Relaxed structures: Al5P3As2

Films of Al5P3As2 were cut with (010) or (100) faces. Each has the bulk's composition, and bare surfaces. Indices refer to the conventional cell of the ordered crystal (Imm2). On the cubic axes of the simpler crystal in which P and As aren't told apart, (010) is of the type {110} and (100) is of the type {110}. The in-plane lattice was held at the bulk's, and all atoms relaxed.

The (010) surface of Al5P3As2 (Imm2), 9.8 Å film, relaxed in PBEsol:
10
Lattice="5.5436 0 0 0 3.9273 0 0 0 20.796" pbc="T T F"
As 4.224 0 6.26
Al 3.044 1.964 7.001
Al 5.426 0 8.416
P 1.25 1.964 8.494
P 4.073 0 10.398
Al 2.685 1.964 10.398
P 1.25 1.964 12.302
Al 5.426 0 12.38
Al 3.044 1.964 13.795
As 4.224 0 14.536

The (100) surface of Al5P3As2 (Imm2), 7.9 Å film, relaxed in PBEsol:
40
Lattice="19.6331 0 0 0 5.5436 0 0 0 18.891" pbc="T T F"
As 3.904 1.357 6.186
As 15.729 1.357 6.186
P 7.908 1.385 6.347
P 11.725 1.385 6.347
P 0 1.399 6.351
Al 5.931 2.438 6.982
Al 13.702 2.438 6.982
Al 1.934 2.51 7.012
Al 9.817 2.524 7.033
Al 17.699 2.51 7.012
Al 3.871 0.126 8.312
Al 15.762 0.126 8.312
Al 0 0.156 8.347
Al 7.909 0.18 8.367
Al 11.724 0.18 8.367
P 1.929 4.301 8.515
As 5.906 4.3 8.517
P 9.817 4.303 8.547
As 13.727 4.3 8.517
P 17.705 4.301 8.515
P 0 1.531 10.344
As 3.911 1.529 10.374
P 7.888 1.529 10.376
P 11.745 1.529 10.376
As 15.722 1.529 10.374
Al 9.817 2.928 10.544
Al 1.907 2.951 10.524
Al 17.726 2.951 10.524
Al 5.946 2.898 10.579
Al 13.687 2.898 10.579
Al 3.885 5.21 11.91
Al 15.748 5.21 11.91
Al 0 5.296 11.858
Al 7.883 5.282 11.879
Al 11.75 5.282 11.879
P 1.909 4.157 12.544
P 9.817 4.171 12.54
P 17.725 4.157 12.544
As 5.912 4.129 12.705
As 13.721 4.129 12.705
